Relaxed structures: NiCu5Al2

One point defect at a time was put into NiCu5Al2: Al vacancy (next to 8 Cu and 4 Ni); Ni-on-Cu antisite (next to 4 Al and 8 Cu); Ni-on-Cu antisite (next to 4 Al, 6 Cu and 2 Ni). The perfect cell has 32 atoms. Its lattice was held, and the atoms relaxed.

A neutral Al vacancy (next to 8 Cu and 4 Ni) in NiCu5Al2 (P4/mmm), 32-atom cell, relaxed in r2SCAN:
{"group": "I4/mmm", "cell": {"a": 7.13, "c": 14.913}, "sites": [["Al", "2a", 0, 0, 0], ["Al", "4c", 0, 0.5, 0], ["Al", "8f", 0.25, 0.25, 0.25], ["Cu", "4d", 0, 0.5, 0.25], ["Cu", "4e", 0, 0, 0.2519], ["Cu", "16n", 0, 0.2459, 0.3786], ["Cu", "16n", 0, 0.2508, 0.125], ["Ni", "8h", 0.2475, 0.2475, 0]]}

A neutral Al vacancy (next to 8 Cu and 4 Ni) in NiCu5Al2 (P4/mmm), 32-atom cell, relaxed in PBEsol:
{"group": "I4/mmm", "cell": {"a": 7.112, "c": 14.877}, "sites": [["Al", "2a", 0, 0, 0], ["Al", "4c", 0, 0.5, 0], ["Al", "8f", 0.25, 0.25, 0.25], ["Cu", "4d", 0, 0.5, 0.25], ["Cu", "4e", 0, 0, 0.2518], ["Cu", "16n", 0, 0.2457, 0.3787], ["Cu", "16n", 0, 0.2508, 0.125], ["Ni", "8h", 0.2482, 0.2482, 0]]}

A neutral Ni-on-Cu antisite (next to 4 Al and 8 Cu) in NiCu5Al2 (P4/mmm), 32-atom cell, relaxed in r2SCAN:
{"group": "I4/mmm", "cell": {"a": 7.13, "c": 14.913}, "sites": [["Al", "4d", 0, 0.5, 0.25], ["Al", "4e", 0, 0, 0.2508], ["Al", "8h", 0.2452, 0.2452, 0], ["Cu", "2b", 0, 0, 0.5], ["Cu", "4c", 0, 0.5, 0], ["Cu", "16n", 0, 0.2492, 0.126], ["Cu", "16n", 0, 0.2503, 0.3751], ["Ni", "2a", 0, 0, 0], ["Ni", "8f", 0.25, 0.25, 0.25]]}

A neutral Ni-on-Cu antisite (next to 4 Al and 8 Cu) in NiCu5Al2 (P4/mmm), 32-atom cell, relaxed in PBEsol:
{"group": "I4/mmm", "cell": {"a": 7.112, "c": 14.877}, "sites": [["Al", "4d", 0, 0.5, 0.25], ["Al", "4e", 0, 0, 0.2507], ["Al", "8h", 0.2454, 0.2454, 0], ["Cu", "2b", 0, 0, 0.5], ["Cu", "4c", 0, 0.5, 0], ["Cu", "16n", 0, 0.2493, 0.1259], ["Cu", "16n", 0, 0.2502, 0.3752], ["Ni", "2a", 0, 0, 0], ["Ni", "8f", 0.25, 0.25, 0.25]]}

A neutral Ni-on-Cu antisite (next to 4 Al, 6 Cu and 2 Ni) in NiCu5Al2 (P4/mmm), 32-atom cell, relaxed in r2SCAN:
32
Lattice="7.1302 0 0 0 -7.1302 0 3.5651 3.5651 -7.4566" pbc="T T T"
Al 5.293 -1.783 -7.422
Al 8.967 -1.783 -7.422
Ni 3.565 0.042 -7.444
Ni 3.565 3.523 -7.444
Cu 5.35 -3.568 -5.602
Cu 8.911 -3.568 -5.602
Ni 3.565 -1.783 -5.591
Cu 7.13 -1.783 -5.601
Cu 5.35 0.003 -5.602
Cu 8.911 0.003 -5.602
Cu 3.565 1.783 -5.595
Cu 7.13 1.783 -5.602
Al 3.565 -3.524 -3.763
Al 3.565 -0.041 -3.763
Cu 1.804 -5.348 -3.724
Cu 5.326 -5.348 -3.724
Al 7.13 -3.583 -3.723
Cu 5.368 -1.783 -3.741
Cu 8.893 -1.783 -3.741
Al 7.13 0.018 -3.723
Cu 3.565 -5.348 -1.861
Cu 7.13 -5.348 -1.85
Cu 1.786 -3.569 -1.855
Cu 5.345 -3.569 -1.855
Cu 3.565 -1.783 -1.857
Cu 7.13 -1.783 -1.861
Cu 1.786 0.003 -1.855
Cu 5.345 0.003 -1.855
Ni 3.565 -7.089 -0.006
Ni 3.565 -3.606 -0.006
Al 1.811 -1.783 -0.005
Al 5.319 -1.783 -0.005

A neutral Ni-on-Cu antisite (next to 4 Al, 6 Cu and 2 Ni) in NiCu5Al2 (P4/mmm), 32-atom cell, relaxed in PBEsol:
32
Lattice="7.1119 0 0 0 -7.1119 0 3.5559 3.5559 -7.4384" pbc="T T T"
Al 5.287 -1.778 -7.406
Al 8.937 -1.778 -7.406
Ni 3.556 0.035 -7.426
Ni 3.556 3.521 -7.426
Cu 5.336 -3.559 -5.587
Cu 8.888 -3.559 -5.587
Ni 3.556 -1.778 -5.576
Cu 7.112 -1.778 -5.587
Cu 5.336 0.003 -5.587
Cu 8.888 0.003 -5.587
Cu 3.556 1.778 -5.581
Cu 7.112 1.778 -5.588
Al 3.556 -3.519 -3.753
Al 3.556 -0.037 -3.753
Cu 1.796 -5.334 -3.715
Cu 5.316 -5.334 -3.715
Al 7.112 -3.572 -3.714
Cu 5.351 -1.778 -3.732
Cu 8.873 -1.778 -3.732
Al 7.112 0.016 -3.714
Cu 3.556 -5.334 -1.857
Cu 1.781 -3.559 -1.852
Cu 5.331 -3.559 -1.852
Cu 3.556 -1.778 -1.853
Cu 7.112 -1.778 -1.856
Cu 1.781 0.003 -1.852
Cu 5.331 0.003 -1.852
Cu 7.112 -5.334 -1.846
Ni 3.556 -7.078 -0.006
Ni 3.556 -3.59 -0.006
Al 1.801 -1.778 -0.005
Al 5.311 -1.778 -0.005
